Sc2V2As3PO16 (Cm)

This crystal was derived from ScVP2O8 (C2/m) by replacing 75% of the P by As in an ordered pattern.

r2SCAN: meta-GGA DFT (VASP), gave the structure
G0W0@r2SCAN: many-body GW (VASP), at the r2SCAN geometry

Computing times, on virtual CPUs of a shared Intel Xeon server
Method | k-points | One run
r2SCAN (VASP) | 4×3×4 | 4.4 min on 16 CPUs
HSE06 (VASP) | 2×2×2 | 14 min on 16 CPUs
G0W0@r2SCAN (VASP) | 2×2×2 | 51 min on 16 CPUs
evGW0@r2SCAN (VASP) | 2×2×2 | 60 min on 16 CPUs
One run is the wall time to compute the 24-atom cell from scratch, at fixed geometry with those k-points, plus any analysis of its bands, orbitals and charges, which differs between methods.

The G0W0@r2SCAN gap is rough, as its basis and k-mesh aren't fully converged. The formation energy's elemental references include orthorhombic P. The spins were started parallel, and another order may lie lower.

data_Sc2V2As3PO16
_symmetry_space_group_name_H-M 'Cm'
_symmetry_Int_Tables_number 8
_cell_length_a 15.231
_cell_length_b 5.46
_cell_length_c 8.079
_cell_angle_alpha 90
_cell_angle_beta 121.48
_cell_angle_gamma 90
loop_
_atom_site_label
_atom_site_fract_x
_atom_site_fract_y
_atom_site_fract_z
O1 0.738 0 0.9694
O2 0.2367 0 0.4768
O3 0.7742 0 0.5291
O4 0.2639 0 0.0308
O5 0.5201 0 0.7749
O6 0.0183 0 0.2615
O7 0.9697 0 0.7122
O8 0.4792 0 0.2351
O9 0.3697 0.264 0.404
O10 0.3709 0.2534 0.892
O11 0.1316 0.2442 0.109
O12 0.128 0.2563 0.6037
As1 0.6325 0 0.9858
As2 0.1268 0 0.4784
P1 0.8705 0 0.5159
As3 0.3707 0 0.018
Sc1 0.9996 0 0.9911
Sc2 0.4971 0 0.5032
V1 0.7507 0 0.7439
V2 0.2517 0 0.2565

At 0 K, the machine-learned potential PET-OMat-S finds no imaginary vibration in a supercell of 48 atoms. Its r2SCAN energy of mixing from ScVP2O8 and ScVAs2O8 in the C2/m structure is +5 meV/atom.

Band gap (eV): r2SCAN gives 0.96, G0W0@r2SCAN gives 2.92
Formation energy (eV/atom): r2SCAN gives −2.359
Spin moment per atom (μB): r2SCAN gives 0.17
Volume per atom (Å³): r2SCAN gives 11.94

In r2SCAN the valence edge is mainly V d; the conduction edge is mainly V d. The self-consistent evGW0@r2SCAN in the program VASP gives a band gap of 3.63 eV. PBEsol in the program Quantum ESPRESSO disagrees on the band gap, giving 0.05 eV. PBEsol+DMFT in the program w2dynamics has no result, as its self-consistent loop didn't settle.